Relaxed structures: Cd

A uniaxial stress strained pure Cd along [0001]. Positive strain is tensile. The atoms and the rest of the lattice relaxed, so that the only stress is the imposed one.

Cd (P63/mmc), -0.8% uniaxial strain along [0001], relaxed in PBEsol (our DFT code):
{"group": "P6_3/mmc", "cell": {"a": 2.941, "c": 5.601}, "sites": [["Cd", "2c", "1/3", "2/3", 0.25]]}

Cd (P63/mmc), -0.8% uniaxial strain along [0001], relaxed in PBE (VASP):
{"group": "P6_3/mmc", "cell": {"a": 3.016, "c": 5.783}, "sites": [["Cd", "2c", "1/3", "2/3", 0.25]]}

Cd (P63/mmc), -0.8% uniaxial strain along [0001], relaxed in r2SCAN (our DFT code):
{"group": "P6_3/mmc", "cell": {"a": 2.963, "c": 5.751}, "sites": [["Cd", "2c", "1/3", "2/3", 0.25]]}

Cd (P63/mmc), +0.8% uniaxial strain along [0001], relaxed in PBEsol (our DFT code):
{"group": "P6_3/mmc", "cell": {"a": 2.935, "c": 5.691}, "sites": [["Cd", "2c", "1/3", "2/3", 0.25]]}

Cd (P63/mmc), +0.8% uniaxial strain along [0001], relaxed in PBE (VASP):
{"group": "P6_3/mmc", "cell": {"a": 3.008, "c": 5.876}, "sites": [["Cd", "2c", "1/3", "2/3", 0.25]]}

Cd (P63/mmc), +0.8% uniaxial strain along [0001], relaxed in r2SCAN (our DFT code):
{"group": "P6_3/mmc", "cell": {"a": 2.959, "c": 5.844}, "sites": [["Cd", "2c", "1/3", "2/3", 0.25]]}

Cd (P63/mmc), +1.6% uniaxial strain along [0001], relaxed in PBEsol (our DFT code):
{"group": "P6_3/mmc", "cell": {"a": 2.933, "c": 5.737}, "sites": [["Cd", "2c", "1/3", "2/3", 0.25]]}

Cd (P63/mmc), +1.6% uniaxial strain along [0001], relaxed in PBE (VASP):
{"group": "P6_3/mmc", "cell": {"a": 3.006, "c": 5.923}, "sites": [["Cd", "2c", "1/3", "2/3", 0.25]]}

Cd (P63/mmc), +1.6% uniaxial strain along [0001], relaxed in r2SCAN (our DFT code):
{"group": "P6_3/mmc", "cell": {"a": 2.958, "c": 5.89}, "sites": [["Cd", "2c", "1/3", "2/3", 0.25]]}

Cd (P63/mmc), +1.6% uniaxial strain along [0001], other dimensions held, relaxed in PBEsol (our DFT code):
{"group": "P6_3/mmc", "cell": {"a": 2.937, "c": 5.737}, "sites": [["Cd", "2c", "1/3", "2/3", 0.25]]}

Cd (P63/mmc), +1.6% uniaxial strain along [0001], other dimensions held, relaxed in PBE (VASP):
{"group": "P6_3/mmc", "cell": {"a": 3.011, "c": 5.923}, "sites": [["Cd", "2c", "1/3", "2/3", 0.25]]}

Cd (P63/mmc), +1.6% uniaxial strain along [0001], other dimensions held, relaxed in r2SCAN (our DFT code):
{"group": "P6_3/mmc", "cell": {"a": 2.961, "c": 5.89}, "sites": [["Cd", "2c", "1/3", "2/3", 0.25]]}
